Relaxed structures: ScCuO2

Biaxial strain was applied to ScCuO2 in the (11-20) plane. Positive strain is tensile. The atoms and the rest of the lattice relaxed, so that the only stress is the imposed one.

ScCuO2 (R-3m), relaxed in vdW-DF3-opt1 (Quantum ESPRESSO):
{"group": "R-3m", "cell": {"a": 3.201, "c": 17.031}, "sites": [["Cu", "3a", 0, 0, 0], ["O", "6c", 0, 0, 0.107], ["Sc", "3b", 0, 0, 0.5]]}

ScCuO2 (R-3m), relaxed in r2SCAN0 (our DFT code):
{"group": "R-3m", "cell": {"a": 3.207, "c": 17.0}, "sites": [["Cu", "3a", 0, 0, 0], ["O", "6c", 0, 0, 0.1072], ["Sc", "3b", 0, 0, 0.5]]}

ScCuO2 (R-3m), +0.5% biaxial strain in the (11-20) plane, relaxed in HSE06 (our DFT code):
{"group": "C2/m", "cell": {"a": 5.61, "b": 3.211, "c": 6.012, "beta": 108.12}, "sites": [["Cu", "2a", 0, 0, 0], ["O", "4i", 0.1077, 0, 0.322], ["Sc", "2d", 0, 0.5, 0.5]]}

ScCuO2 (R-3m), +0.5% biaxial strain in the (11-20) plane, relaxed in PBEsol (our DFT code):
{"group": "C2/m", "cell": {"a": 5.574, "b": 3.189, "c": 5.969, "beta": 108.14}, "sites": [["Cu", "2a", 0, 0, 0], ["O", "4i", 0.1074, 0, 0.3206], ["Sc", "2d", 0, 0.5, 0.5]]}

ScCuO2 (R-3m), +0.5% biaxial strain in the (11-20) plane, relaxed in r2SCAN (our DFT code):
{"group": "C2/m", "cell": {"a": 5.598, "b": 3.203, "c": 6.003, "beta": 108.11}, "sites": [["Cu", "2a", 0, 0, 0], ["O", "4i", 0.1073, 0, 0.3205], ["Sc", "2d", 0, 0.5, 0.5]]}

ScCuO2 (R-3m), +0.5% biaxial strain in the (11-20) plane, relaxed in r2SCAN0 (our DFT code):
{"group": "C2/m", "cell": {"a": 5.583, "b": 3.196, "c": 5.991, "beta": 108.1}, "sites": [["Cu", "2a", 0, 0, 0], ["O", "4i", 0.1075, 0, 0.3212], ["Sc", "2d", 0, 0.5, 0.5]]}

ScCuO2 (R-3m), +0.5% biaxial strain in the (11-20) plane, relaxed in optB88-vdW (SIESTA):
{"group": "C2/m", "cell": {"a": 5.614, "b": 3.213, "c": 6.075, "beta": 107.94}, "sites": [["Cu", "2a", 0, 0, 0], ["O", "4i", 0.1079, 0, 0.3221], ["Sc", "2d", 0, 0.5, 0.5]]}

ScCuO2 (R-3m), +1% biaxial strain in the (11-20) plane, relaxed in HSE06 (our DFT code):
{"group": "C2/m", "cell": {"a": 5.638, "b": 3.2, "c": 6.041, "beta": 108.12}, "sites": [["Cu", "2a", 0, 0, 0], ["O", "4i", 0.1079, 0, 0.3217], ["Sc", "2d", 0, 0.5, 0.5]]}

ScCuO2 (R-3m), +1% biaxial strain in the (11-20) plane, relaxed in PBEsol (our DFT code):
{"group": "C2/m", "cell": {"a": 5.602, "b": 3.177, "c": 5.999, "beta": 108.14}, "sites": [["Cu", "2a", 0, 0, 0], ["O", "4i", 0.1077, 0, 0.3202], ["Sc", "2d", 0, 0.5, 0.5]]}

ScCuO2 (R-3m), +1% biaxial strain in the (11-20) plane, relaxed in r2SCAN (our DFT code):
{"group": "C2/m", "cell": {"a": 5.626, "b": 3.191, "c": 6.033, "beta": 108.11}, "sites": [["Cu", "2a", 0, 0, 0], ["O", "4i", 0.1076, 0, 0.3202], ["Sc", "2d", 0, 0.5, 0.5]]}

ScCuO2 (R-3m), +1% biaxial strain in the (11-20) plane, relaxed in r2SCAN0 (our DFT code):
{"group": "C2/m", "cell": {"a": 5.611, "b": 3.185, "c": 6.021, "beta": 108.1}, "sites": [["Cu", "2a", 0, 0, 0], ["O", "4i", 0.1077, 0, 0.321], ["Sc", "2d", 0, 0.5, 0.5]]}

ScCuO2 (R-3m), +1% biaxial strain in the (11-20) plane, relaxed in optB88-vdW (SIESTA):
{"group": "C2/m", "cell": {"a": 5.642, "b": 3.202, "c": 6.105, "beta": 107.94}, "sites": [["Cu", "2a", 0, 0, 0], ["O", "4i", 0.1082, 0, 0.3219], ["Sc", "2d", 0, 0.5, 0.5]]}

ScCuO2 (R-3m), +1.5% biaxial strain in the (11-20) plane, relaxed in HSE06 (our DFT code):
{"group": "C2/m", "cell": {"a": 5.666, "b": 3.189, "c": 6.071, "beta": 108.12}, "sites": [["Cu", "2a", 0, 0, 0], ["O", "4i", 0.108, 0, 0.3215], ["Sc", "2d", 0, 0.5, 0.5]]}

ScCuO2 (R-3m), +1.5% biaxial strain in the (11-20) plane, relaxed in PBEsol (our DFT code):
{"group": "C2/m", "cell": {"a": 5.63, "b": 3.165, "c": 6.028, "beta": 108.14}, "sites": [["Cu", "2a", 0, 0, 0], ["O", "4i", 0.108, 0, 0.3199], ["Sc", "2d", 0, 0.5, 0.5]]}

ScCuO2 (R-3m), +1.5% biaxial strain in the (11-20) plane, relaxed in r2SCAN (our DFT code):
{"group": "C2/m", "cell": {"a": 5.653, "b": 3.18, "c": 6.063, "beta": 108.11}, "sites": [["Cu", "2a", 0, 0, 0], ["O", "4i", 0.1078, 0, 0.32], ["Sc", "2d", 0, 0.5, 0.5]]}

ScCuO2 (R-3m), +1.5% biaxial strain in the (11-20) plane, relaxed in PBEsol+U (VASP):
{"group": "C2/m", "cell": {"a": 5.631, "b": 3.168, "c": 6.019, "beta": 108.17}, "sites": [["Cu", "2a", 0, 0, 0], ["O", "4i", 0.1074, 0, 0.3185], ["Sc", "2d", 0, 0.5, 0.5]]}

ScCuO2 (R-3m), +1.5% biaxial strain in the (11-20) plane, relaxed in vdW-DF3-opt1 (Quantum ESPRESSO):
{"group": "C2/m", "cell": {"a": 5.627, "b": 3.163, "c": 6.06, "beta": 108.03}, "sites": [["Cu", "2a", 0, 0, 0], ["O", "4i", 0.1081, 0, 0.3199], ["Sc", "2d", 0, 0.5, 0.5]]}

ScCuO2 (R-3m), +1.5% biaxial strain in the (11-20) plane, relaxed in r2SCAN0 (our DFT code):
{"group": "C2/m", "cell": {"a": 5.639, "b": 3.174, "c": 6.051, "beta": 108.1}, "sites": [["Cu", "2a", 0, 0, 0], ["O", "4i", 0.1079, 0, 0.3208], ["Sc", "2d", 0, 0.5, 0.5]]}

ScCuO2 (R-3m), +1.5% biaxial strain in the (11-20) plane, relaxed in optB88-vdW (SIESTA):
{"group": "C2/m", "cell": {"a": 5.67, "b": 3.191, "c": 6.135, "beta": 107.94}, "sites": [["Cu", "2a", 0, 0, 0], ["O", "4i", 0.1085, 0, 0.3217], ["Sc", "2d", 0, 0.5, 0.5]]}

ScCuO2 (R-3m), +1.5% biaxial strain in the (11-20) plane, other dimensions held, relaxed in HSE06 (our DFT code):
{"group": "C2/m", "cell": {"a": 5.666, "b": 3.223, "c": 6.071, "beta": 108.12}, "sites": [["Cu", "2a", 0, 0, 0], ["O", "4i", 0.1078, 0, 0.322], ["Sc", "2d", 0, 0.5, 0.5]]}

ScCuO2 (R-3m), +1.5% biaxial strain in the (11-20) plane, other dimensions held, relaxed in PBEsol (our DFT code):
{"group": "C2/m", "cell": {"a": 5.63, "b": 3.202, "c": 6.028, "beta": 108.14}, "sites": [["Cu", "2a", 0, 0, 0], ["O", "4i", 0.1075, 0, 0.3205], ["Sc", "2d", 0, 0.5, 0.5]]}

ScCuO2 (R-3m), +1.5% biaxial strain in the (11-20) plane, other dimensions held, relaxed in r2SCAN (our DFT code):
{"group": "C2/m", "cell": {"a": 5.653, "b": 3.216, "c": 6.063, "beta": 108.11}, "sites": [["Cu", "2a", 0, 0, 0], ["O", "4i", 0.1074, 0, 0.3205], ["Sc", "2d", 0, 0.5, 0.5]]}

ScCuO2 (R-3m), +1.5% biaxial strain in the (11-20) plane, other dimensions held, relaxed in r2SCAN0 (our DFT code):
{"group": "C2/m", "cell": {"a": 5.639, "b": 3.207, "c": 6.051, "beta": 108.1}, "sites": [["Cu", "2a", 0, 0, 0], ["O", "4i", 0.1076, 0, 0.3213], ["Sc", "2d", 0, 0.5, 0.5]]}

ScCuO2 (R-3m), +1.5% biaxial strain in the (11-20) plane, other dimensions held, relaxed in optB88-vdW (SIESTA):
{"group": "C2/m", "cell": {"a": 5.67, "b": 3.225, "c": 6.135, "beta": 107.94}, "sites": [["Cu", "2a", 0, 0, 0], ["O", "4i", 0.1081, 0, 0.3222], ["Sc", "2d", 0, 0.5, 0.5]]}
